Relaxed structures: Ca2PF

In Ca2PF, a fraction x of the P atoms was replaced by As. Every composition used one cell of 8 atoms with 2 of these sites, and the atoms and the lattice relaxed.

Ca2PF (Pmmn), relaxed in MS0 (VASP):
{"group": "Pmmn", "origin": 2, "cell": {"a": 3.905, "b": 4.305, "c": 10.279}, "sites": [["Ca", "2a", 0.25, 0.25, 0.8894], ["Ca", "2b", 0.25, 0.75, 0.6151], ["F", "2a", 0.25, 0.25, 0.5282], ["P", "2a", 0.25, 0.25, 0.1771]]}

Ca2PF (Pmmn), relaxed in r2SCAN+D4 (our DFT code):
{"group": "Pmmn", "origin": 2, "cell": {"a": 3.876, "b": 4.27, "c": 10.175}, "sites": [["Ca", "2a", 0.25, 0.25, 0.8886], ["Ca", "2b", 0.25, 0.75, 0.6145], ["F", "2a", 0.25, 0.25, 0.5293], ["P", "2a", 0.25, 0.25, 0.1772]]}

Ca4AsPF2 (Pmm2), relaxed in PBEsol (our DFT code):
{"group": "Pmm2", "cell": {"a": 3.894, "b": 4.264, "c": 10.241}, "sites": [["As", "1a", 0, 0, 0.8229], ["Ca", "1a", 0, 0, 0.1146], ["Ca", "1b", 0, 0.5, 0.385], ["Ca", "1c", 0.5, 0, 0.6107], ["Ca", "1d", 0.5, 0.5, 0.8928], ["F", "1a", 0, 0, 0.4699], ["F", "1d", 0.5, 0.5, 0.5254], ["P", "1d", 0.5, 0.5, 0.1787]]}

Ca4AsPF2 (Pmm2), relaxed in MS0 (VASP):
{"group": "Pmm2", "cell": {"a": 3.951, "b": 4.334, "c": 10.36}, "sites": [["As", "1a", 0, 0, 0.8224], ["Ca", "1a", 0, 0, 0.115], ["Ca", "1b", 0, 0.5, 0.3853], ["Ca", "1c", 0.5, 0, 0.6103], ["Ca", "1d", 0.5, 0.5, 0.8924], ["F", "1a", 0, 0, 0.4701], ["F", "1d", 0.5, 0.5, 0.5252], ["P", "1d", 0.5, 0.5, 0.1794]]}

Ca4AsPF2 (Pmm2), relaxed in r2SCAN+D4 (our DFT code):
{"group": "Pmm2", "cell": {"a": 3.921, "b": 4.297, "c": 10.244}, "sites": [["As", "1a", 0, 0, 0.8222], ["Ca", "1a", 0, 0, 0.1153], ["Ca", "1b", 0, 0.5, 0.386], ["Ca", "1c", 0.5, 0, 0.6099], ["Ca", "1d", 0.5, 0.5, 0.8918], ["F", "1a", 0, 0, 0.4689], ["F", "1d", 0.5, 0.5, 0.5265], ["P", "1d", 0.5, 0.5, 0.1794]]}

Ca2AsF (Pmmn), relaxed in r2SCAN+D4 (our DFT code):
{"group": "Pmmn", "origin": 2, "cell": {"a": 3.966, "b": 4.323, "c": 10.314}, "sites": [["As", "2a", 0.25, 0.25, 0.1799], ["Ca", "2a", 0.25, 0.25, 0.8877], ["Ca", "2b", 0.25, 0.75, 0.6095], ["F", "2a", 0.25, 0.25, 0.5281]]}
